Relaxed structures: Ba3SrO4

One point defect at a time was put into Ba3SrO4: O vacancy (next to 6 Ba); Sr vacancy. The perfect cell has 32 atoms. Its lattice was held, and the atoms relaxed.

A neutral O vacancy (next to 6 Ba) in Ba3SrO4 (Pm-3m), 32-atom cell, spin-polarized, relaxed in PBE (Quantum ESPRESSO):
{"group": "Im-3m", "cell": {"a": 11.019}, "sites": [["Ba", "12d", 0, 0.25, 0.5], ["Ba", "12e", 0, 0, 0.2587], ["O", "6b", 0, 0, 0.5], ["O", "24h", 0, 0.249, 0.249], ["Sr", "8c", 0.25, 0.25, 0.25]]}

A neutral Sr vacancy in Ba3SrO4 (Pm-3m), 32-atom cell, spin-polarized, relaxed in PBE (Quantum ESPRESSO):
{"group": "Im-3m", "cell": {"a": 11.019}, "sites": [["Ba", "24h", 0, 0.2463, 0.2463], ["O", "8c", 0.25, 0.25, 0.25], ["O", "12d", 0, 0.25, 0.5], ["O", "12e", 0, 0, 0.2777], ["Sr", "6b", 0, 0, 0.5]]}
